Relaxed structures: MnFe2O4

In MnFe2O4, every Mn atom was replaced by Mg, Co or Cd. Each began in the structure of MnFe2O4, and the atoms and the lattice relaxed within its symmetry.

MnFe2O4 (Fd-3m), spin-polarized, relaxed in PBE (VASP):
{"group": "Fd-3m", "origin": 2, "cell": {"a": 8.448}, "sites": [["Fe", "16d", 0, 0, 0.5], ["Mn", "8a", 0.125, 0.125, 0.125], ["O", "32e", 0.005, 0.005, 0.745]]}

MgFe2O4 (Fd-3m), spin-polarized, not the ground state, relaxed in PBE (VASP):
{"group": "Fd-3m", "origin": 2, "cell": {"a": 8.524}, "sites": [["Fe", "16c", 0, 0, 0], ["Mg", "8b", 0.125, 0.125, 0.625], ["O", "32e", 0.0097, 0.0097, 0.2403]]}

CoFe2O4 (Fd-3m), spin-polarized, relaxed in PBE (VASP):
{"group": "Fd-3m", "origin": 2, "cell": {"a": 8.33}, "sites": [["Co", "8a", 0.125, 0.125, 0.125], ["Fe", "16d", 0, 0, 0.5], ["O", "32e", 0.0053, 0.0053, 0.7447]]}

CdFe2O4 (Fd-3m), spin-polarized, not the ground state, relaxed in PBE (VASP):
{"group": "Fd-3m", "origin": 2, "cell": {"a": 8.815}, "sites": [["Cd", "8b", 0.125, 0.125, 0.625], ["Fe", "16c", 0, 0, 0], ["O", "32e", 0.0173, 0.0173, 0.2327]]}

MgFe2O4 (Fd-3m), held on the lattice of MnFe2O4, spin-polarized, relaxed in PBE (VASP):
{"group": "Fd-3m", "origin": 2, "cell": {"a": 8.449}, "sites": [["Fe", "16d", 0, 0, 0.5], ["Mg", "8a", 0.125, 0.125, 0.125], ["O", "32e", 0.0095, 0.0095, 0.7405]]}
